Cd4Hg6TeS3Se6 (Pm)

This crystal was built from Cd2Zn3S2Se3 (R3m; itself made from ZnSe by substitution) by replacing 25% of the S by Te in an ordered pattern, then replacing Zn by Hg.

How was it computed?
Structure relaxed by PBEsol in the program VASP. Also run on that structure: the hybrid HSE06 (VASP). Relaxed separately: the machine-learned potential MACE-MPA-0.

Computing times, on virtual CPUs of a shared AMD EPYC server
Method | k-points | One run
PBEsol (VASP) | 7×4×2 | 3.1 min on 16 CPUs
B1WC (VASP) | 4×2×1 | 7.1 min on 16 CPUs
HSE06 (VASP) | 4×2×1 | 24 min on 16 CPUs
MACE-MPA-0 | n/a | under 1 s on 1 CPU
One run is the wall time to compute the 20-atom cell from scratch, at fixed geometry with those k-points, plus any analysis of its bands, orbitals and charges, which differs between methods.

Spin-orbit coupling is left out of the properties listed below, though the crystal holds Hg and Te. The formation energy's elemental references include the S8 molecule.

What does the calculation predict?
Method | Band gap (eV) | Formation energy (eV/atom) | Volume per atom (Å³) | Bulk modulus (GPa)
PBEsol | 0.00 | −0.327 | 28.16 | n/a
HSE06 | 0.25 | n/a | n/a | n/a
MACE-MPA-0 | n/a | −0.356 | 30.13 | 40

It has no band gap in PBEsol.

What is known of its stability?
At 0 K, MACE-MPA-0 finds no imaginary vibration in a supercell of 40 atoms.

Where are the atoms?
The crystal is monoclinic (Pm). Its primitive cell in fractional coordinates:
a, b, c = 4.303, 7.456, 17.731 Å; α, β, γ = 98.05°, 90°, 90°
Te 0.5 0.1475 0.9438
S 0 0.6464 0.944
S 0 0.2548 0.7491
S 0.5 0.7472 0.7538
Hg 0 0.978 0.002
Hg 0.5 0.516 0.9943
Hg 0 0.2041 0.6032
Hg 0.5 0.6992 0.6083
Hg 0.5 0.9009 0.2076
Hg 0 0.4002 0.1953
Se 0 0.8502 0.5558
Se 0.5 0.3523 0.5507
Se 0.5 0.9521 0.3575
Se 0 0.4516 0.3485
Se 0 0.0454 0.1521
Se 0.5 0.5558 0.146
Cd 0.5 0.0954 0.7846
Cd 0 0.5999 0.7978
Cd 0 0.7974 0.4054
Cd 0.5 0.3056 0.4002